Relaxed structures: Ti5Ta3C4

In Ti5Ta3C4, one Ti atom in 20 (site 1 of 3) was replaced by Sc or Hf. All runs used one cell of 48 atoms, in which the atoms and the lattice relaxed.

Ti5Ta3C4 (R3m), relaxed in r2SCAN:
{"group": "R3m", "cell": {"a": 6.105, "c": 14.992}, "sites": [["C", "3a", 0, 0, 0.1253], ["C", "9b", 0.002, 0.501, 0.624], ["Ta", "9b", 0.1674, 0.3349, 0.7075], ["Ti", "3a", 0, 0, 0.3708], ["Ti", "3a", 0, 0, 0.8779], ["Ti", "9b", 0.0144, 0.5072, 0.8771]]}

Ti5Ta3C4 (R3m), relaxed in PBEsol:
{"group": "R3m", "cell": {"a": 6.064, "c": 14.887}, "sites": [["C", "3a", 0, 0, 0.1255], ["C", "9b", 0.0015, 0.5008, 0.624], ["Ta", "9b", 0.1671, 0.3341, 0.7077], ["Ti", "3a", 0, 0, 0.3705], ["Ti", "3a", 0, 0, 0.8779], ["Ti", "9b", 0.0138, 0.5069, 0.877]]}

Ti5Ta3C4 (R3m), relaxed in r2SCAN+SOC:
{"group": "R3m", "cell": {"a": 6.103, "c": 14.988}, "sites": [["C", "3a", 0, 0, 0.8747], ["C", "9b", 0.1677, 0.3353, 0.7093], ["Ta", "9b", 0.0017, 0.5008, 0.6259], ["Ti", "3a", 0, 0, 0.1221], ["Ti", "3a", 0, 0, 0.6291], ["Ti", "9b", 0.1737, 0.3475, 0.4562]]}

Ti5Ta3C4 (R3m), relaxed in HSE06:
{"group": "R3m", "cell": {"a": 6.081, "c": 14.941}, "sites": [["C", "3a", 0, 0, 0.1258], ["C", "9b", 0.0015, 0.5007, 0.6237], ["Ta", "9b", 0.1676, 0.3351, 0.7076], ["Ti", "3a", 0, 0, 0.37], ["Ti", "3a", 0, 0, 0.8786], ["Ti", "9b", 0.0159, 0.5079, 0.8772]]}

Ti5Ta3C4 (R3m), relaxed in HISS:
{"group": "R3m", "cell": {"a": 6.061, "c": 14.893}, "sites": [["C", "3a", 0, 0, 0.874], ["C", "9b", 0.1674, 0.3347, 0.7098], ["Ta", "9b", 0.002, 0.501, 0.6257], ["Ti", "3a", 0, 0, 0.1211], ["Ti", "3a", 0, 0, 0.63], ["Ti", "9b", 0.1747, 0.3494, 0.4561]]}

Sc substituting for Ti (site 1 of 3) in Ti5Ta3C4 (R3m), 1 in 20, relaxed in r2SCAN:
{"group": "R3m", "cell": {"a": 12.25, "c": 15.015}, "sites": [["C", "3a", 0, 0, 0.1255], ["C", "9b", 0.0857, 0.1715, 0.2888], ["C", "9b", 0.1656, 0.0828, 0.9578], ["C", "9b", 0.1668, 0.3335, 0.4583], ["C", "18c", 0.0837, 0.4164, 0.2907], ["Sc", "3a", 0, 0, 0.3784], ["Ta", "9b", 0.0827, 0.1654, 0.0409], ["Ta", "9b", 0.1673, 0.0837, 0.7076], ["Ta", "18c", 0.0017, 0.2519, 0.3731], ["Ti", "3a", 0, 0, 0.8784], ["Ti", "9b", 0.0884, 0.1768, 0.5454], ["Ti", "9b", 0.1586, 0.0793, 0.2111], ["Ti", "9b", 0.1668, 0.3336, 0.7043], ["Ti", "9b", 0.1686, 0.3372, 0.2101], ["Ti", "18c", 0.0877, 0.4134, 0.5437]]}

Sc substituting for Ti (site 1 of 3) in Ti5Ta3C4 (R3m), 1 in 20, relaxed in PBEsol:
{"group": "R3m", "cell": {"a": 12.166, "c": 14.908}, "sites": [["C", "3a", 0, 0, 0.1258], ["C", "9b", 0.0855, 0.171, 0.2888], ["C", "9b", 0.1658, 0.0829, 0.9576], ["C", "9b", 0.1668, 0.3336, 0.4585], ["C", "18c", 0.0836, 0.4165, 0.2907], ["Sc", "3a", 0, 0, 0.3781], ["Ta", "9b", 0.0829, 0.1658, 0.0411], ["Ta", "9b", 0.167, 0.0835, 0.7078], ["Ta", "18c", 0.0012, 0.2516, 0.3734], ["Ti", "3a", 0, 0, 0.8783], ["Ti", "9b", 0.0882, 0.1763, 0.5451], ["Ti", "9b", 0.1589, 0.0794, 0.2109], ["Ti", "9b", 0.1668, 0.3336, 0.704], ["Ti", "9b", 0.1685, 0.337, 0.2101], ["Ti", "18c", 0.0874, 0.4134, 0.5436]]}

Sc substituting for Ti (site 1 of 3) in Ti5Ta3C4 (R3m), 1 in 20, relaxed in r2SCAN+SOC:
{"group": "R3m", "cell": {"a": 12.246, "c": 15.009}, "sites": [["C", "3a", 0, 0, 0.1255], ["C", "9b", 0.0857, 0.1715, 0.2888], ["C", "9b", 0.1656, 0.0828, 0.9577], ["C", "9b", 0.1668, 0.3335, 0.4583], ["C", "18c", 0.0837, 0.4164, 0.2907], ["Sc", "3a", 0, 0, 0.3785], ["Ta", "9b", 0.0827, 0.1654, 0.0409], ["Ta", "9b", 0.1673, 0.0837, 0.7076], ["Ta", "18c", 0.0018, 0.252, 0.3731], ["Ti", "3a", 0, 0, 0.8783], ["Ti", "9b", 0.0883, 0.1767, 0.5454], ["Ti", "9b", 0.1587, 0.0793, 0.2111], ["Ti", "9b", 0.1668, 0.3336, 0.7045], ["Ti", "9b", 0.1686, 0.3373, 0.21], ["Ti", "18c", 0.0876, 0.4135, 0.5437]]}

Sc substituting for Ti (site 1 of 3) in Ti5Ta3C4 (R3m), 1 in 20, relaxed in HSE06:
{"group": "R3m", "cell": {"a": 12.203, "c": 14.962}, "sites": [["C", "3a", 0, 0, 0.1261], ["C", "9b", 0.0857, 0.1714, 0.2884], ["C", "9b", 0.1659, 0.083, 0.9575], ["C", "9b", 0.1668, 0.3336, 0.4588], ["C", "18c", 0.0836, 0.4166, 0.2903], ["Sc", "3a", 0, 0, 0.378], ["Ta", "9b", 0.0827, 0.1654, 0.041], ["Ta", "9b", 0.1674, 0.0837, 0.7077], ["Ta", "18c", 0.0019, 0.252, 0.3732], ["Ti", "3a", 0, 0, 0.8791], ["Ti", "9b", 0.0887, 0.1773, 0.5454], ["Ti", "9b", 0.1579, 0.0789, 0.2112], ["Ti", "9b", 0.1667, 0.3334, 0.7036], ["Ti", "9b", 0.1688, 0.3376, 0.2107], ["Ti", "18c", 0.088, 0.413, 0.5438]]}

Hf substituting for Ti (site 1 of 3) in Ti5Ta3C4 (R3m), 1 in 20, relaxed in r2SCAN:
{"group": "R3m", "cell": {"a": 12.241, "c": 15.016}, "sites": [["C", "3a", 0, 0, 0.1253], ["C", "9b", 0.0853, 0.1707, 0.2888], ["C", "9b", 0.1656, 0.0828, 0.9575], ["C", "9b", 0.167, 0.334, 0.4586], ["C", "18c", 0.0841, 0.4167, 0.2906], ["Hf", "3a", 0, 0, 0.3787], ["Ta", "9b", 0.0828, 0.1656, 0.0406], ["Ta", "9b", 0.167, 0.0835, 0.7077], ["Ta", "18c", 0.0015, 0.2523, 0.3737], ["Ti", "3a", 0, 0, 0.878], ["Ti", "9b", 0.0875, 0.1749, 0.5448], ["Ti", "9b", 0.1594, 0.0797, 0.2103], ["Ti", "9b", 0.1667, 0.3334, 0.7043], ["Ti", "9b", 0.1679, 0.3357, 0.2107], ["Ti", "18c", 0.0874, 0.4132, 0.5437]]}

Hf substituting for Ti (site 1 of 3) in Ti5Ta3C4 (R3m), 1 in 20, relaxed in PBEsol:
{"group": "R3m", "cell": {"a": 12.161, "c": 14.909}, "sites": [["C", "3a", 0, 0, 0.1255], ["C", "9b", 0.0852, 0.1705, 0.2888], ["C", "9b", 0.1658, 0.0829, 0.9574], ["C", "9b", 0.1669, 0.3339, 0.4588], ["C", "18c", 0.084, 0.4168, 0.2906], ["Hf", "3a", 0, 0, 0.3786], ["Ta", "9b", 0.083, 0.166, 0.0409], ["Ta", "9b", 0.1666, 0.0833, 0.7079], ["Ta", "18c", 0.0011, 0.2521, 0.3739], ["Ti", "3a", 0, 0, 0.878], ["Ti", "9b", 0.0873, 0.1747, 0.5447], ["Ti", "9b", 0.1597, 0.0798, 0.2102], ["Ti", "9b", 0.1667, 0.3335, 0.704], ["Ti", "9b", 0.1679, 0.3357, 0.2106], ["Ti", "18c", 0.0872, 0.4133, 0.5436]]}

Hf substituting for Ti (site 1 of 3) in Ti5Ta3C4 (R3m), 1 in 20, relaxed in r2SCAN+SOC:
{"group": "R3m", "cell": {"a": 12.238, "c": 15.01}, "sites": [["C", "3a", 0, 0, 0.1253], ["C", "9b", 0.0853, 0.1706, 0.2888], ["C", "9b", 0.1656, 0.0828, 0.9575], ["C", "9b", 0.167, 0.3341, 0.4586], ["C", "18c", 0.0841, 0.4167, 0.2907], ["Hf", "3a", 0, 0, 0.3787], ["Ta", "9b", 0.0828, 0.1656, 0.0406], ["Ta", "9b", 0.167, 0.0835, 0.7076], ["Ta", "18c", 0.0015, 0.2522, 0.3737], ["Ti", "3a", 0, 0, 0.878], ["Ti", "9b", 0.0874, 0.1748, 0.5447], ["Ti", "9b", 0.1595, 0.0798, 0.2103], ["Ti", "9b", 0.1667, 0.3334, 0.7044], ["Ti", "9b", 0.1678, 0.3357, 0.2106], ["Ti", "18c", 0.0873, 0.4132, 0.5437]]}

Hf substituting for Ti (site 1 of 3) in Ti5Ta3C4 (R3m), 1 in 20, relaxed in HSE06:
{"group": "R3m", "cell": {"a": 12.197, "c": 14.966}, "sites": [["C", "3a", 0, 0, 0.1259], ["C", "9b", 0.0854, 0.1708, 0.2883], ["C", "9b", 0.1659, 0.0829, 0.9571], ["C", "9b", 0.167, 0.3339, 0.4591], ["C", "18c", 0.084, 0.4169, 0.2903], ["Hf", "3a", 0, 0, 0.379], ["Ta", "9b", 0.0827, 0.1655, 0.0406], ["Ta", "9b", 0.167, 0.0835, 0.7079], ["Ta", "18c", 0.0017, 0.2525, 0.3737], ["Ti", "3a", 0, 0, 0.8788], ["Ti", "9b", 0, 0.5, 0.3701], ["Ti", "9b", 0.0876, 0.1752, 0.5449], ["Ti", "9b", 0.1586, 0.0793, 0.2105], ["Ti", "9b", 0.1681, 0.3361, 0.2113], ["Ti", "18c", 0.0878, 0.4127, 0.5438]]}

Hf substituting for Ti (site 1 of 3) in Ti5Ta3C4 (R3m), 1 in 20, relaxed in HISS:
{"group": "R3m", "cell": {"a": 12.155, "c": 14.92}, "sites": [["C", "3a", 0, 0, 0.1261], ["C", "9b", 0.0855, 0.1709, 0.288], ["C", "9b", 0.166, 0.083, 0.9569], ["C", "9b", 0.1669, 0.3339, 0.4594], ["C", "18c", 0.0841, 0.4169, 0.2901], ["Hf", "3a", 0, 0, 0.3792], ["Ta", "9b", 0.0827, 0.1654, 0.0406], ["Ta", "9b", 0.1671, 0.0836, 0.7079], ["Ta", "18c", 0.0019, 0.2527, 0.3738], ["Ti", "3a", 0, 0, 0.879], ["Ti", "9b", 0.0001, 0.5001, 0.37], ["Ti", "9b", 0.0875, 0.1749, 0.5449], ["Ti", "9b", 0.1584, 0.0792, 0.2106], ["Ti", "9b", 0.1681, 0.3363, 0.2115], ["Ti", "18c", 0.0878, 0.4126, 0.5438]]}
